Relaxed structures: HfSn3S7Te

In HfSn3S7Te, every Hf atom was replaced by Ti, Ge, Zr or Mo. Each began in the structure of HfSn3S7Te, and the atoms and the lattice relaxed within its symmetry.

HfSn3S7Te (P3m1), relaxed in rev-vdW-DF2 (VASP):
{"group": "P3m1", "cell": {"a": 3.702, "c": 24.113}, "sites": [["Hf", "1c", "2/3", "1/3", 0.5691], ["S", "1a", 0, 0, 0.5104], ["S", "1a", 0, 0, 0.7493], ["S", "1a", 0, 0, 0.9916], ["S", "1b", "1/3", "2/3", 0.1149], ["S", "1b", "1/3", "2/3", 0.6275], ["S", "1c", "2/3", "1/3", 0.3864], ["S", "1c", "2/3", "1/3", 0.8719], ["Sn", "1b", "1/3", "2/3", 0.3252], ["Sn", "1b", "1/3", "2/3", 0.8106], ["Sn", "1c", "2/3", "1/3", 0.0528], ["Te", "1a", 0, 0, 0.2403]]}

TiSn3S7Te (P3m1), relaxed in rev-vdW-DF2 (VASP):
{"group": "P3m1", "cell": {"a": 3.652, "c": 23.986}, "sites": [["S", "1a", 0, 0, 0.5144], ["S", "1a", 0, 0, 0.7439], ["S", "1a", 0, 0, 0.9903], ["S", "1b", "1/3", "2/3", 0.1155], ["S", "1b", "1/3", "2/3", 0.6239], ["S", "1c", "2/3", "1/3", 0.3924], ["S", "1c", "2/3", "1/3", 0.8686], ["Sn", "1b", "1/3", "2/3", 0.3304], ["Sn", "1b", "1/3", "2/3", 0.8061], ["Sn", "1c", "2/3", "1/3", 0.0524], ["Te", "1a", 0, 0, 0.2427], ["Ti", "1c", "2/3", "1/3", 0.5695]]}

GeSn3S7Te (P3m1), relaxed in rev-vdW-DF2 (VASP):
{"group": "P3m1", "cell": {"a": 3.662, "c": 23.878}, "sites": [["Ge", "1c", "2/3", "1/3", 0.5677], ["S", "1a", 0, 0, 0.511], ["S", "1a", 0, 0, 0.7441], ["S", "1a", 0, 0, 0.9911], ["S", "1b", "1/3", "2/3", 0.1166], ["S", "1b", "1/3", "2/3", 0.6236], ["S", "1c", "2/3", "1/3", 0.3928], ["S", "1c", "2/3", "1/3", 0.8692], ["Sn", "1b", "1/3", "2/3", 0.3308], ["Sn", "1b", "1/3", "2/3", 0.8065], ["Sn", "1c", "2/3", "1/3", 0.0532], ["Te", "1a", 0, 0, 0.2435]]}

ZrSn3S7Te (P3m1), relaxed in rev-vdW-DF2 (VASP):
{"group": "P3m1", "cell": {"a": 3.715, "c": 24.038}, "sites": [["S", "1a", 0, 0, 0.5093], ["S", "1a", 0, 0, 0.7495], ["S", "1a", 0, 0, 0.9918], ["S", "1b", "1/3", "2/3", 0.115], ["S", "1b", "1/3", "2/3", 0.6285], ["S", "1c", "2/3", "1/3", 0.386], ["S", "1c", "2/3", "1/3", 0.8722], ["Sn", "1b", "1/3", "2/3", 0.3248], ["Sn", "1b", "1/3", "2/3", 0.8108], ["Sn", "1c", "2/3", "1/3", 0.0529], ["Te", "1a", 0, 0, 0.2402], ["Zr", "1c", "2/3", "1/3", 0.569]]}

MoSn3S7Te (P3m1), unstable to distortion according to a learned potential, relaxed in rev-vdW-DF2 (VASP):
{"group": "P3m1", "cell": {"a": 3.595, "c": 24.278}, "sites": [["Mo", "1c", "2/3", "1/3", 0.5705], ["S", "1a", 0, 0, 0.5136], ["S", "1a", 0, 0, 0.7419], ["S", "1a", 0, 0, 0.9883], ["S", "1b", "1/3", "2/3", 0.1135], ["S", "1b", "1/3", "2/3", 0.6268], ["S", "1c", "2/3", "1/3", 0.3973], ["S", "1c", "2/3", "1/3", 0.8667], ["Sn", "1b", "1/3", "2/3", 0.3349], ["Sn", "1b", "1/3", "2/3", 0.8042], ["Sn", "1c", "2/3", "1/3", 0.0505], ["Te", "1a", 0, 0, 0.2418]]}

GeSn3S7Te (P3m1), held on the lattice of HfSn3S7Te, relaxed in r2SCAN+rVV10 (VASP):
{"group": "P3m1", "cell": {"a": 3.699, "c": 24.262}, "sites": [["Ge", "1c", "2/3", "1/3", 0.5666], ["S", "1a", 0, 0, 0.5124], ["S", "1a", 0, 0, 0.7469], ["S", "1a", 0, 0, 0.9941], ["S", "1b", "1/3", "2/3", 0.1142], ["S", "1b", "1/3", "2/3", 0.6203], ["S", "1c", "2/3", "1/3", 0.3895], ["S", "1c", "2/3", "1/3", 0.8667], ["Sn", "1b", "1/3", "2/3", 0.3298], ["Sn", "1b", "1/3", "2/3", 0.8066], ["Sn", "1c", "2/3", "1/3", 0.0537], ["Te", "1a", 0, 0, 0.2491]]}

GeSn3S7Te (P3m1), held on the lattice of HfSn3S7Te, relaxed in rev-vdW-DF2 (VASP):
{"group": "P3m1", "cell": {"a": 3.702, "c": 24.111}, "sites": [["Ge", "1c", "2/3", "1/3", 0.5672], ["S", "1a", 0, 0, 0.5114], ["S", "1a", 0, 0, 0.745], ["S", "1a", 0, 0, 0.9927], ["S", "1b", "1/3", "2/3", 0.1161], ["S", "1b", "1/3", "2/3", 0.6223], ["S", "1c", "2/3", "1/3", 0.3914], ["S", "1c", "2/3", "1/3", 0.8679], ["Sn", "1b", "1/3", "2/3", 0.3305], ["Sn", "1b", "1/3", "2/3", 0.8063], ["Sn", "1c", "2/3", "1/3", 0.0538], ["Te", "1a", 0, 0, 0.2453]]}
